Relaxed structures: ZrNiCuAl

In ZrNiCuAl, every Ni atom was replaced by Pt or Au. Each began in the structure of ZrNiCuAl, and the atoms and the lattice relaxed within its symmetry.

ZrNiCuAl (F-43m), relaxed in SOGGA11 (VASP):
{"group": "F-43m", "cell": {"a": 6.259}, "sites": [["Al", "4b", 0, 0, 0.5], ["Cu", "4d", 0.25, 0.25, 0.75], ["Ni", "4c", 0.25, 0.25, 0.25], ["Zr", "4a", 0, 0, 0]]}

ZrPtCuAl (F-43m), relaxed in SOGGA11 (VASP):
{"group": "F-43m", "cell": {"a": 6.382}, "sites": [["Al", "4b", 0, 0, 0.5], ["Cu", "4d", 0.25, 0.25, 0.75], ["Pt", "4c", 0.25, 0.25, 0.25], ["Zr", "4a", 0, 0, 0]]}

ZrPtCuAl (F-43m), relaxed in LDA (Quantum ESPRESSO):
{"group": "F-43m", "cell": {"a": 6.25}, "sites": [["Al", "4b", 0, 0, 0.5], ["Cu", "4d", 0.25, 0.25, 0.75], ["Pt", "4c", 0.25, 0.25, 0.25], ["Zr", "4a", 0, 0, 0]]}

ZrPtCuAl (F-43m), relaxed in HISS (our DFT code):
{"group": "F-43m", "cell": {"a": 6.323}, "sites": [["Al", "4b", 0, 0, 0.5], ["Cu", "4d", 0.25, 0.25, 0.75], ["Pt", "4c", 0.25, 0.25, 0.25], ["Zr", "4a", 0, 0, 0]]}

ZrPtCuAl (F-43m), relaxed in HSE06 (our DFT code):
{"group": "F-43m", "cell": {"a": 6.335}, "sites": [["Al", "4b", 0, 0, 0.5], ["Cu", "4d", 0.25, 0.25, 0.75], ["Pt", "4c", 0.25, 0.25, 0.25], ["Zr", "4a", 0, 0, 0]]}

ZrAuCuAl (F-43m), relaxed in PBEsol (our DFT code):
{"group": "F-43m", "cell": {"a": 6.396}, "sites": [["Al", "4b", 0, 0, 0.5], ["Au", "4c", 0.25, 0.25, 0.25], ["Cu", "4d", 0.25, 0.25, 0.75], ["Zr", "4a", 0, 0, 0]]}

ZrAuCuAl (F-43m), relaxed in SOGGA11 (VASP):
{"group": "F-43m", "cell": {"a": 6.483}, "sites": [["Al", "4b", 0, 0, 0.5], ["Au", "4c", 0.25, 0.25, 0.25], ["Cu", "4d", 0.25, 0.25, 0.75], ["Zr", "4a", 0, 0, 0]]}

ZrAuCuAl (F-43m), relaxed in LDA (Quantum ESPRESSO):
{"group": "F-43m", "cell": {"a": 6.338}, "sites": [["Al", "4b", 0, 0, 0.5], ["Au", "4c", 0.25, 0.25, 0.25], ["Cu", "4d", 0.25, 0.25, 0.75], ["Zr", "4a", 0, 0, 0]]}

ZrAuCuAl (F-43m), relaxed in HISS (our DFT code):
{"group": "F-43m", "cell": {"a": 6.431}, "sites": [["Al", "4b", 0, 0, 0.5], ["Au", "4c", 0.25, 0.25, 0.25], ["Cu", "4d", 0.25, 0.25, 0.75], ["Zr", "4a", 0, 0, 0]]}

ZrAuCuAl (F-43m), relaxed in HSE06 (our DFT code):
{"group": "F-43m", "cell": {"a": 6.44}, "sites": [["Al", "4b", 0, 0, 0.5], ["Au", "4c", 0.25, 0.25, 0.25], ["Cu", "4d", 0.25, 0.25, 0.75], ["Zr", "4a", 0, 0, 0]]}

ZrAuCuAl (F-43m), held on the lattice of ZrNiCuAl, relaxed in r2SCAN (our DFT code):
{"group": "F-43m", "cell": {"a": 6.139}, "sites": [["Al", "4b", 0, 0, 0.5], ["Au", "4c", 0.25, 0.25, 0.25], ["Cu", "4d", 0.25, 0.25, 0.75], ["Zr", "4a", 0, 0, 0]]}

ZrAuCuAl (F-43m), held on the lattice of ZrNiCuAl, relaxed in PBEsol (our DFT code):
{"group": "F-43m", "cell": {"a": 6.11}, "sites": [["Al", "4b", 0, 0, 0.5], ["Au", "4c", 0.25, 0.25, 0.25], ["Cu", "4d", 0.25, 0.25, 0.75], ["Zr", "4a", 0, 0, 0]]}

ZrAuCuAl (F-43m), held on the lattice of ZrNiCuAl, relaxed in SOGGA11 (VASP):
{"group": "F-43m", "cell": {"a": 6.259}, "sites": [["Al", "4b", 0, 0, 0.5], ["Au", "4c", 0.25, 0.25, 0.25], ["Cu", "4d", 0.25, 0.25, 0.75], ["Zr", "4a", 0, 0, 0]]}

ZrAuCuAl (F-43m), held on the lattice of ZrNiCuAl, relaxed in LDA (Quantum ESPRESSO):
{"group": "F-43m", "cell": {"a": 6.05}, "sites": [["Al", "4b", 0, 0, 0.5], ["Au", "4c", 0.25, 0.25, 0.25], ["Cu", "4d", 0.25, 0.25, 0.75], ["Zr", "4a", 0, 0, 0]]}

ZrAuCuAl (F-43m), held on the lattice of ZrNiCuAl, relaxed in HISS (our DFT code):
{"group": "F-43m", "cell": {"a": 6.137}, "sites": [["Al", "4b", 0, 0, 0.5], ["Au", "4c", 0.25, 0.25, 0.25], ["Cu", "4d", 0.25, 0.25, 0.75], ["Zr", "4a", 0, 0, 0]]}

ZrAuCuAl (F-43m), held on the lattice of ZrNiCuAl, relaxed in HSE06 (our DFT code):
{"group": "F-43m", "cell": {"a": 6.149}, "sites": [["Al", "4b", 0, 0, 0.5], ["Au", "4c", 0.25, 0.25, 0.25], ["Cu", "4d", 0.25, 0.25, 0.75], ["Zr", "4a", 0, 0, 0]]}
